Relaxed structures: Sn4SSe7

One point defect at a time was put into Sn4SSe7: S-on-Se antisite (site 2 of 7); Sn vacancy (site 1 of 4); S-on-Sn antisite (site 3 of 4). The perfect cell has 24 atoms. Its lattice was held, and the atoms relaxed.

Sn4SSe7 (Pm), relaxed in r2SCAN+D3(BJ) (VASP):
{"group": "Pm", "cell": {"a": 6.587, "b": 3.807, "c": 12.387, "beta": 90.03}, "sites": [["S", "1a", 0.1675, 0, 0.8819], ["Se", "1a", 0.1671, 0, 0.3734], ["Se", "1a", 0.8333, 0, 0.1236], ["Se", "1a", 0.8346, 0, 0.6285], ["Se", "1b", 0.3319, 0.5, 0.6291], ["Se", "1b", 0.3337, 0.5, 0.1243], ["Se", "1b", 0.6655, 0.5, 0.374], ["Se", "1b", 0.6665, 0.5, 0.8691], ["Sn", "1a", 0.498, 0, 0.9968], ["Sn", "1a", 0.4996, 0, 0.5021], ["Sn", "1b", 0.0022, 0.5, 0.9966], ["Sn", "1b", 0.9999, 0.5, 0.5006]]}

Sn4SSe7 (Pm), relaxed in PBE+D3(BJ) (GPAW):
{"group": "Pm", "cell": {"a": 6.601, "b": 3.815, "c": 11.947, "beta": 90.06}, "sites": [["S", "1a", 0.1671, 0, 0.8762], ["Se", "1a", 0.168, 0, 0.3673], ["Se", "1a", 0.8333, 0, 0.1294], ["Se", "1a", 0.8359, 0, 0.6346], ["Se", "1b", 0.3314, 0.5, 0.6356], ["Se", "1b", 0.3334, 0.5, 0.13], ["Se", "1b", 0.665, 0.5, 0.3683], ["Se", "1b", 0.6661, 0.5, 0.8627], ["Sn", "1a", 0.4977, 0, 0.9966], ["Sn", "1a", 0.4999, 0, 0.5029], ["Sn", "1b", 0.0002, 0.5, 0.5002], ["Sn", "1b", 0.0019, 0.5, 0.9962]]}

Sn4SSe7 (Pm), relaxed in LDA (CP2K):
{"group": "Pm", "cell": {"a": 6.553, "b": 3.788, "c": 11.726, "beta": 90.06}, "sites": [["S", "1a", 0.1672, 0, 0.8742], ["Se", "1a", 0.168, 0, 0.3678], ["Se", "1a", 0.8333, 0, 0.129], ["Se", "1a", 0.836, 0, 0.636], ["Se", "1b", 0.3312, 0.5, 0.637], ["Se", "1b", 0.3334, 0.5, 0.1295], ["Se", "1b", 0.6649, 0.5, 0.3689], ["Se", "1b", 0.6661, 0.5, 0.8613], ["Sn", "1a", 0.4978, 0, 0.9957], ["Sn", "1a", 0.4999, 0, 0.504], ["Sn", "1b", 0.0002, 0.5, 0.5011], ["Sn", "1b", 0.0019, 0.5, 0.9956]]}

A neutral S-on-Se antisite (site 2 of 7) in Sn4SSe7 (Pm), 24-atom cell, relaxed in r2SCAN+D3(BJ) (VASP):
24
Lattice="-6.5874 3.8065 -0.0016 6.5874 3.8065 0.0016 -0.0032 3.8065 -12.3874" pbc="T T T"
Sn 0.004 5.697 -12.369
Sn -3.31 7.613 -12.365
Sn 3.289 7.613 -12.371
Sn 0.004 9.529 -12.369
S 1.099 7.613 -10.957
S -5.488 7.613 -10.947
Se -2.201 5.71 -10.787
Se -2.201 9.517 -10.787
Se -1.096 3.807 -7.776
Se -4.399 5.706 -7.784
Se 2.189 5.713 -7.782
Se -1.092 7.613 -7.782
Sn -0.002 5.71 -6.196
Sn -3.296 7.613 -6.212
Sn 3.29 7.613 -6.197
Sn -0.002 9.516 -6.196
Se 1.1 3.807 -4.62
Se -2.199 5.715 -4.622
Se 4.388 5.704 -4.62
Se 1.093 7.613 -4.614
Se 2.2 1.899 -1.562
Se -1.103 3.807 -1.553
Se 2.2 5.714 -1.562
S 5.488 3.807 -1.392

A neutral S-on-Se antisite (site 2 of 7) in Sn4SSe7 (Pm), 24-atom cell, relaxed in PBE+D3(BJ) (GPAW):
24
Lattice="-6.6005 3.815 -0.0035 6.6005 3.815 0.0035 -0.0068 3.815 -11.947" pbc="T T T"
Sn -0.001 5.711 -11.926
Sn -3.321 7.63 -11.921
Sn 3.292 7.63 -11.929
Sn -0.001 9.549 -11.926
S -5.505 7.63 -10.49
S 1.097 7.63 -10.5
Se -2.209 5.721 -10.327
Se -2.209 9.539 -10.327
Se -1.097 3.815 -7.572
Se -4.412 5.715 -7.585
Se 2.188 5.73 -7.582
Se -1.088 7.63 -7.583
Sn -0.003 5.723 -5.975
Sn -3.303 7.63 -6.007
Sn 3.296 7.63 -5.975
Sn -0.003 9.537 -5.975
Se 1.105 3.815 -4.386
Se -2.207 5.733 -4.389
Se 4.394 5.712 -4.385
Se 1.093 7.63 -4.376
Se 2.203 1.902 -1.575
Se -1.107 3.815 -1.569
Se 2.203 5.728 -1.575
S 5.5 3.815 -1.403

A neutral S-on-Se antisite (site 2 of 7) in Sn4SSe7 (Pm), 24-atom cell, relaxed in LDA (CP2K):
24
Lattice="-6.5533 3.788 -0.0035 6.5533 3.788 0.0035 -0.0069 3.788 -11.7258" pbc="T T T"
Sn -0.001 5.671 -11.699
Sn -3.297 7.576 -11.695
Sn 3.269 7.576 -11.7
Sn -0.001 9.481 -11.699
S -5.465 7.576 -10.277
S 1.09 7.576 -10.285
Se -2.194 5.681 -10.124
Se -2.194 9.472 -10.124
Se -4.382 5.675 -7.457
Se 2.171 5.689 -7.453
Se -1.08 7.576 -7.454
Se -1.09 3.788 -7.443
Sn -0.003 5.682 -5.87
Sn -3.28 7.576 -5.905
Sn 3.271 7.576 -5.873
Sn -0.003 9.47 -5.87
Se 1.098 3.788 -4.307
Se -2.192 5.693 -4.311
Se 4.361 5.672 -4.307
Se 1.085 7.576 -4.298
Se 2.188 1.888 -1.543
Se -1.098 3.788 -1.539
Se 2.188 5.688 -1.543
S 5.462 3.788 -1.382

A neutral Sn vacancy (site 1 of 4) in Sn4SSe7 (Pm), 24-atom cell, relaxed in r2SCAN+D3(BJ) (VASP):
23
Lattice="-6.5874 3.8065 -0.0016 6.5874 3.8065 0.0016 -0.0032 3.8065 -12.3874" pbc="T T T"
Se -0.464 5.71 -12.001
Sn -0.158 9.516 -11.995
Se 4.107 5.71 -10.682
S -5.488 7.513 -10.734
S 1.1 7.714 -10.732
Se -1.072 3.798 -7.796
Se -4.315 5.71 -7.769
Se 2.216 5.71 -7.764
Se -1.072 7.622 -7.796
Sn -3.257 3.807 -6.185
Sn -6.55 5.71 -6.219
Sn 0.03 5.71 -6.22
Sn -3.257 7.613 -6.185
Se 1.116 3.799 -4.624
Se -2.109 5.71 -4.609
Se 4.423 5.71 -4.612
Se 1.116 7.621 -4.624
Se 2.166 1.903 -1.857
Se 1.85 5.71 -1.451
Se -1.349 3.61 -1.137
Se 5.239 4.003 -1.136
Sn 2.839 3.613 -0.09
Sn -3.748 4 -0.092

A neutral Sn vacancy (site 1 of 4) in Sn4SSe7 (Pm), 24-atom cell, relaxed in PBE+D3(BJ) (GPAW):
23
Lattice="-6.6005 3.815 -0.0035 6.6005 3.815 0.0035 -0.0068 3.815 -11.947" pbc="T T T"
Sn -0.184 9.538 -11.618
Se -0.339 5.723 -11.487
S -5.537 7.553 -10.297
S 1.063 7.707 -10.294
Se 4.115 5.723 -10.223
Se -1.108 3.808 -7.602
Se -4.318 5.723 -7.566
Se -1.108 7.637 -7.602
Se 2.193 5.723 -7.547
Sn -0.001 5.723 -6.002
Sn 0.017 9.538 -6.022
Sn -3.284 3.815 -5.947
Sn -3.284 7.63 -5.947
Se 1.087 3.799 -4.388
Se 4.419 5.723 -4.369
Se 1.087 7.646 -4.388
Se -2.115 5.723 -4.349
Se 2.136 1.908 -1.857
Se 1.895 5.723 -1.468
Se -1.3 3.608 -1.153
Se 5.301 4.022 -1.149
Sn 2.888 3.626 -0.092
Sn -3.712 4.004 -0.095

A neutral Sn vacancy (site 1 of 4) in Sn4SSe7 (Pm), 24-atom cell, relaxed in LDA (CP2K):
23
Lattice="-6.5533 3.788 -0.0035 6.5533 3.788 0.0035 -0.0069 3.788 -11.7258" pbc="T T T"
Sn -0.185 9.47 -11.416
Se -0.293 5.682 -11.241
S -5.511 7.517 -10.093
S 1.043 7.635 -10.089
Se 4.095 5.682 -10.013
Se -1.105 3.782 -7.471
Se -1.105 7.582 -7.471
Se -4.301 5.682 -7.442
Se 2.161 5.682 -7.424
Sn -3.271 3.788 -5.852
Sn -0.012 5.682 -5.891
Sn -3.271 7.576 -5.852
Sn 0.006 9.47 -5.913
Se 1.076 3.773 -4.306
Se -2.117 5.682 -4.271
Se 4.375 5.682 -4.298
Se 1.076 7.592 -4.306
Se 2.105 1.894 -1.797
Se 1.905 5.682 -1.431
Se -1.279 3.59 -1.142
Se 5.274 3.986 -1.138
Sn 2.899 3.606 -0.083
Sn -3.654 3.97 -0.086

A neutral S-on-Sn antisite (site 3 of 4) in Sn4SSe7 (Pm), 24-atom cell, relaxed in r2SCAN+D3(BJ) (VASP):
24
Lattice="-6.5874 3.8065 -0.0016 6.5874 3.8065 0.0016 -0.0032 3.8065 -12.3874" pbc="T T T"
Sn 0.135 5.635 -12.282
Sn 0.135 9.592 -12.282
S 1.166 7.613 -10.944
Se -2.18 5.807 -10.841
S -5.506 7.613 -10.833
Se -2.18 9.42 -10.841
Se -1.173 3.807 -7.803
Se -4.458 5.718 -7.793
Se 2.13 5.702 -7.792
Se -1.146 7.613 -7.793
Sn 3.234 3.807 -6.214
Sn -0.062 5.713 -6.21
Sn 6.525 5.706 -6.209
Sn 3.229 7.613 -6.217
Se 1.019 3.807 -4.621
Se -2.257 5.714 -4.634
Se 4.33 5.706 -4.632
Se 1.045 7.613 -4.628
Se 2.262 1.873 -1.541
Se 5.56 3.807 -1.517
Se 2.262 5.74 -1.541
Se -1.196 3.807 -1.443
S -3.062 3.807 -0.017
Sn 3.323 3.807 -0.02

A neutral S-on-Sn antisite (site 3 of 4) in Sn4SSe7 (Pm), 24-atom cell, relaxed in PBE+D3(BJ) (GPAW):
24
Lattice="-6.6005 3.815 -0.0035 6.6005 3.815 0.0035 -0.0068 3.815 -11.947" pbc="T T T"
Sn 0.082 5.672 -11.859
Sn 3.32 7.63 -11.93
Sn 0.082 9.588 -11.859
S 1.141 7.63 -10.489
Se -2.214 5.81 -10.369
S -5.46 7.63 -10.443
Se -2.214 9.45 -10.369
Se -1.149 3.815 -7.607
Se -4.455 5.736 -7.59
Se 2.145 5.709 -7.587
Se -1.125 7.63 -7.587
Sn 3.261 3.815 -5.991
Sn -0.045 5.726 -5.983
Sn 6.556 5.719 -5.979
Sn 3.252 7.63 -6.008
Se 1.041 3.815 -4.364
Se -2.247 5.722 -4.399
Se 4.353 5.723 -4.396
Se 1.07 7.63 -4.389
Se 2.272 1.848 -1.538
Se -1.202 3.815 -1.472
Se 5.549 3.815 -1.536
Se 2.272 5.782 -1.538
S -3.172 3.815 -0.02

A neutral S-on-Sn antisite (site 3 of 4) in Sn4SSe7 (Pm), 24-atom cell, relaxed in LDA (CP2K):
24
Lattice="-6.5533 3.788 -0.0035 6.5533 3.788 0.0035 -0.0069 3.788 -11.7258" pbc="T T T"
S -3.225 7.576 -11.714
Sn 3.284 7.576 -11.685
Sn 0.047 5.652 -11.647
Sn 0.047 9.5 -11.647
S -5.401 7.576 -10.26
S 1.116 7.576 -10.272
Se -2.211 5.755 -10.145
Se -2.211 9.397 -10.145
Se -1.116 3.788 -7.483
Se -4.41 5.693 -7.467
Se 2.143 5.671 -7.464
Se -1.1 7.576 -7.462
Sn 3.254 3.788 -5.896
Sn -0.028 5.687 -5.879
Sn 6.526 5.677 -5.876
Sn 3.245 7.576 -5.913
Se 1.057 3.788 -4.289
Se -2.217 5.679 -4.326
Se 4.336 5.685 -4.323
Se 1.078 7.576 -4.312
Se 2.246 1.829 -1.499
Se -1.188 3.788 -1.453
Se 5.491 3.788 -1.5
Se 2.246 5.747 -1.499
